Crystal record: AlB3N2P2 (Imm2)

The starting structure is that of BN (P-6m2), with 1/2 of the N replaced by P and 1/4 of the B replaced by Al in one ordered arrangement.

Method
Our DFT code relaxed the cell in PBE+D3(BJ), with our DFT code's soft PAW datasets, plane waves to 420 eV, Gaussian smearing of 0.02 eV. That geometry also served for the hybrid PBE0@PBE (GPAW). A copy was also relaxed with the machine-learned potential PET-OMat-S+D3(BJ).

Computing times, on virtual CPUs of a shared Intel Xeon (Granite Rapids) server
Method | k-points | One run
PBE+D3(BJ) (our DFT code) | 8×8×8 | 59 s on 1 CPU
r2SCAN+rVV10 (VASP) | 8×8×8 | not given
PBE0@PBE (GPAW) | 5×5×5 | not given
PET-OMat-S+D3(BJ) | n/a | under 1 s on 1 CPU
One run is the wall time to compute the 8-atom cell from scratch, at fixed geometry with those k-points, plus any analysis of its bands, orbitals and charges, which differs between methods.

The formation energy's elemental references include orthorhombic P.

Structure
The crystal is orthorhombic (Imm2). Its primitive cell in extended XYZ format, in Å:
8
Lattice="-2.9837 0 0 0 0 -5.0046 1.4918 -7.524 -2.5023" pbc="T T T"
B 0 0 -4.97
B 0 -3.888 -3.31
B -1.492 -3.636 -5.813
N -1.492 0 -0.678
N 0 0 -3.537
Al -1.492 0 -2.524
P -1.492 -4.479 -4.181
P 0 -3.045 -1.678

Properties
Property | Method and value
Band gap (eV) | PBE+D3(BJ) gives 1.02, PBE0@PBE gives 2.62
Formation energy (eV/atom) | PBE+D3(BJ) gives −0.209, PET-OMat-S+D3(BJ) gives −0.235
Volume per atom (Å³) | PBE+D3(BJ) gives 14.04, PET-OMat-S+D3(BJ) gives 13.80
Bulk modulus (GPa) | PET-OMat-S+D3(BJ) gives 57

In PBE+D3(BJ) the gap is indirect; the valence edge is mainly B p and P p; the conduction edge is mainly B p.

Stability
At 0 K, PBE+D3(BJ) finds it unstable, with imaginary vibration at the zone centre (down to 38i cm⁻¹).